Computed properties of Sb6S4Te5 (Cm)

The starting structure is that of Sb2Te3 (R-3m), with 4/9 of the Te replaced by S in one ordered arrangement.

How was it computed?
Structure relaxed by r2SCAN+D3(BJ) in our DFT code. Also run on that structure: the hybrid HSE06+D3(BJ) (our DFT code). Relaxed separately: rVV10 (our DFT code).

Computing times, on virtual CPUs of a shared AMD EPYC server
Method | k-points | One run
r2SCAN+D3(BJ) (our DFT code) | 6×6×6 | 2.2 min on 4 CPUs
r2SCAN+D3(BJ) (VASP) | 6×6×6 | not given
rVV10 (our DFT code) | 6×6×6 | 3.9 min on 2 CPUs
mBEEF (VASP) | 6×6×6 | not given
r2SCAN+rVV10+SOC (our DFT code) | 6×6×6 | 2.3 min on 8 CPUs
HSE06+D3(BJ) (our DFT code) | 4×4×4 | 73 s on 8 CPUs
One run is the wall time to compute the 15-atom cell from scratch, at fixed geometry with those k-points, plus any analysis of its bands, orbitals and charges, which differs between methods. Semilocal runs correct the energies, forces and stresses of HSE06+D3(BJ) (our DFT code) for a coarse k-mesh, and a single run's time leaves them out.

Spin-orbit coupling is left out of the properties listed below, though the crystal holds Sb and Te. The formation energy's elemental references include the S8 molecule. The HSE06+D3(BJ) k-mesh is coarse, which can put its gap about 0.05 eV off. A review of the runs doubts the harmonic-mean electron mass, as the result may have an error that comes from the set-up or the analysis.

Where are the atoms?
The crystal is monoclinic (Cm). Its primitive cell in POSCAR format:
Sb6S4Te5
1.0
0 -4.1155 0
-10.1435 2.0577 -0.2553
-1.5156 2.0577 -10.5271
S Sb Te
4 6 5
Direct
0.9757 0.6695 0.2819
0.6877 0.3345 0.0408
0.0364 0.3363 0.7365
0.3347 0.0012 0.6682
0.1947 0.2051 0.1843
0.4749 0.8042 0.1456
0.8656 0.1841 0.547
0.133 0.7959 0.47
0.5296 0.2034 0.8559
0.807 0.823 0.791
0.9992 0.9971 0.0014
0.6156 0.6235 0.6076
0.3833 0.3615 0.405
0.6734 0.0159 0.3308
0.2894 0.6448 0.9339

What does the calculation predict?
Method | Band gap (eV) | Formation energy (eV/atom) | Volume per atom (Å³) | Harmonic-mean electron mass (m_e)
r2SCAN+D3(BJ) | 0.52 | −0.181 | 29.19 | n/a
HSE06+D3(BJ) | 0.71 | n/a | n/a | 0.187
rVV10 | 0.24 | −0.194 | 30.33 | n/a

In r2SCAN+D3(BJ) the gap is indirect; the valence edge is mainly Te p and S p.

What is known of its stability?
At 0 K, the machine-learned potential PET-MAD-S 1.6+D3(BJ) finds a vibration that is very soft or unstable.